Relaxed structures: SrGe2I6

One point defect at a time was put into a sheet of SrGe2I6: I vacancy (next to 3 Ge); I vacancy (next to 1 Ge and 2 Sr); Ge-on-I antisite (next to 1 Ge and 2 Sr). The perfect cell has 27 atoms. Its lattice was held, and the atoms relaxed.

A sheet of SrGe2I6, relaxed in PBEsol (GPAW):
27
Lattice="-13.0195 0 0 6.5098 -11.4373 0 0 0 16.7253" pbc="T T F"
I -10.85 -1.511 6.526
I -6.51 -1.511 6.526
I -2.17 -1.511 6.526
I -6.51 -8.683 6.628
I -2.17 -8.683 6.628
I 2.17 -8.683 6.628
I -8.68 -5.104 6.681
I -4.34 -5.104 6.681
I 0 -5.104 6.681
Ge -8.68 -7.532 8.363
Ge -4.34 -7.532 8.363
Ge 0 -7.532 8.363
Ge -6.51 -3.905 8.363
Ge -2.17 -3.905 8.363
Ge 2.17 -3.905 8.363
Sr -8.68 0 8.363
Sr -4.34 0 8.363
Sr 0 0 8.363
I -6.51 -6.333 10.044
I -2.17 -6.333 10.044
I 2.17 -6.333 10.044
I -8.68 -2.754 10.097
I -4.34 -2.754 10.097
I 0 -2.754 10.097
I -4.34 -9.926 10.199
I 0 -9.926 10.199
I 4.34 -9.926 10.199

A neutral I vacancy (next to 3 Ge) in a sheet of SrGe2I6, 27-atom cell, spin-polarized, relaxed in PBEsol (GPAW):
26
Lattice="-13.0195 0 0 6.5098 -11.4373 0 0 0 16.7253" pbc="T T F"
I -10.85 -1.553 6.479
I -6.463 -1.585 6.531
I -2.217 -1.585 6.531
I -6.506 -8.551 6.648
I -2.174 -8.551 6.648
I 2.17 -8.701 6.685
I -8.705 -5.125 6.725
I 0.026 -5.125 6.725
Sr -6.52 -11.408 8.242
Sr -2.159 -11.408 8.242
Ge -8.691 -7.541 8.395
Ge 0.011 -7.541 8.395
Ge -4.34 -7.247 8.398
Ge -6.405 -4.023 8.396
Ge -2.274 -4.023 8.396
Ge 2.17 -3.925 8.361
Sr -4.34 -0.053 8.388
I -4.34 -9.831 10.026
I -8.546 -2.741 10.007
I -0.134 -2.741 10.007
I 2.17 -6.312 10.092
I -4.34 -2.829 10.135
I -0.025 -9.976 10.188
I 4.365 -9.976 10.188
I -6.527 -6.341 10.154
I -2.153 -6.341 10.154

A neutral I vacancy (next to 1 Ge and 2 Sr) in a sheet of SrGe2I6, 27-atom cell, spin-polarized, relaxed in PBEsol (GPAW):
26
Lattice="-13.0195 0 0 6.5098 -11.4373 0 0 0 16.7253" pbc="T T F"
I -6.522 -8.682 6.545
I -2.158 -8.682 6.545
I -10.85 -1.457 6.518
I -6.489 -1.461 6.583
I -2.191 -1.461 6.583
I 2.17 -8.714 6.651
I -8.645 -5.093 6.685
I -0.035 -5.093 6.685
I -4.34 -5.042 6.704
Sr -6.514 -11.384 8.312
Sr -2.166 -11.384 8.312
Ge -8.661 -7.492 8.341
Ge -0.019 -7.492 8.341
Ge -4.34 -7.969 8.387
Ge -6.431 -3.949 8.359
Ge -2.248 -3.949 8.359
Ge 2.17 -3.851 8.387
Sr 2.17 -11.416 8.472
I -6.459 -6.408 9.993
I -2.221 -6.408 9.993
I 2.17 -6.307 10.018
I -8.745 -2.661 10.084
I 0.065 -2.661 10.084
I -0.084 -9.909 10.237
I 4.424 -9.909 10.237
I -4.34 -2.774 10.154

A neutral Ge-on-I antisite (next to 1 Ge and 2 Sr) in a sheet of SrGe2I6, 27-atom cell, spin-polarized, relaxed in PBEsol (GPAW):
27
Lattice="-13.0195 0 0 6.5098 -11.4373 0 0 0 16.7253" pbc="T T F"
I -10.85 -1.535 6.493
I -6.479 -1.513 6.546
I -2.2 -1.513 6.546
I -6.517 -8.669 6.604
I -2.163 -8.669 6.604
I 2.17 -8.705 6.654
I -8.662 -5.112 6.692
I -4.34 -5.09 6.709
I -0.017 -5.112 6.692
Sr -13.012 0.001 8.311
Sr -8.687 0.001 8.311
Sr 2.17 -11.436 8.429
Ge -4.34 -7.694 8.418
Ge -8.671 -7.529 8.367
Ge -0.009 -7.529 8.367
Ge -6.484 -3.92 8.369
Ge -2.195 -3.92 8.369
Ge 2.17 -3.898 8.374
I -6.489 -6.359 10.041
I -2.191 -6.359 10.041
I 2.17 -6.333 10.048
Ge -4.34 -9.712 10.069
I -4.34 -2.769 10.132
I -8.706 -2.721 10.089
I 0.026 -2.721 10.089
I -0.059 -9.935 10.214
I 4.399 -9.935 10.214
